Relaxed structures: Hf2ZrO6

In Hf2ZrO6, every O atom was replaced by S or Se. Each began in the structure of Hf2ZrO6, and the atoms and the lattice relaxed within its symmetry.

Hf2ZrO6 (Immm), unstable to distortion according to a learned potential, relaxed in PBEsol:
{"group": "Immm", "cell": {"a": 3.571, "b": 5.05, "c": 10.714}, "sites": [["Hf", "4i", 0, 0, 0.3332], ["O", "4h", 0, 0.2487, 0.5], ["O", "8l", 0, 0.2506, 0.1672], ["Zr", "2a", 0, 0, 0]]}

Hf2ZrS6 (Immm), unstable to distortion according to a learned potential, relaxed in PBEsol:
{"group": "Immm", "cell": {"a": 4.362, "b": 6.168, "c": 13.079}, "sites": [["Hf", "4i", 0, 0, 0.333], ["S", "4h", 0, 0.2474, 0.5], ["S", "8l", 0, 0.2513, 0.1676], ["Zr", "2a", 0, 0, 0]]}

Hf2ZrSe6 (Immm), unstable to distortion according to a learned potential, relaxed in PBEsol:
{"group": "Immm", "cell": {"a": 4.902, "b": 6.593, "c": 12.499}, "sites": [["Hf", "4i", 0, 0, 0.3328], ["Se", "4h", 0, 0.2689, 0.5], ["Se", "8l", 0, 0.2724, 0.1679], ["Zr", "2a", 0, 0, 0]]}
